TaAgPtZn (I-4m2)

This crystal was built from TaRhPtZn (I-4m2) by replacing Rh by Ag.

Structure relaxed by r2SCAN in a DFT program. Relaxed separately: PBEsol and the machine-learned potential PET-OMat-S.

Computing times, on virtual CPUs of a shared AMD EPYC server
Method | k-points | One run
r2SCAN | 13×13×13 | 75 s on 1 CPU
PBEsol | 13×13×13 | 60 s on 1 CPU
r2SCAN (second run) | 13×13×13 | 45 s on 1 CPU
HSE06 | 11×11×11 | 48 s on 8 CPUs
PET-OMat-S | n/a | under 1 s on 1 CPU
One run is the wall time to compute the 4-atom cell from scratch, at fixed geometry with those k-points, plus any analysis of its bands, orbitals and charges, which differs between methods.

The Fermi velocity is from interpolated bands, which at times puts it 10 to 20% too low. The density of states is a broadened average over interpolated bands, and can be 20% or more from the value at the Fermi level itself.

The crystal is tetragonal (I-4m2). Its primitive cell in extended XYZ format, in Å:
4
Lattice="-2.1523 2.1523 3.4308 2.1523 -2.1523 3.4308 2.1523 2.1523 -3.4308" pbc="T T T"
Zn 0 0 3.431
Ag 2.152 0 1.715
Ta 0 0 0
Pt 0 2.152 1.715

Formation energy (eV/atom): r2SCAN gives −0.169, PBEsol gives −0.163, PET-OMat-S gives −0.163
Volume per atom (Å³): r2SCAN gives 15.89, PBEsol gives 15.64, PET-OMat-S gives 16.29
Bulk modulus (GPa): PBEsol gives 196, PET-OMat-S gives 169
Density of states at E_F (states/eV per atom): r2SCAN gives 0.28, PBEsol gives 0.30
Shear modulus (GPa): PBEsol gives 41, PET-OMat-S gives 25
Debye temperature from elasticity (K): PBEsol gives 225, PET-OMat-S gives 179
Highest phonon at Γ (cm⁻¹): r2SCAN gives 170, PBEsol gives 174, PET-OMat-S gives 163
Mean Fermi velocity (10⁵ m/s): r2SCAN gives 3.0, PBEsol gives 2.8

It has no band gap in r2SCAN, and the states at the Fermi level are mainly Ta d.

At 0 K, r2SCAN finds no imaginary vibration at the zone centre, though PET-OMat-S finds a vibration that is very soft or unstable. The hybrid HSE06 in a DFT program relaxes the crystal into a higher symmetry, or very nearly so.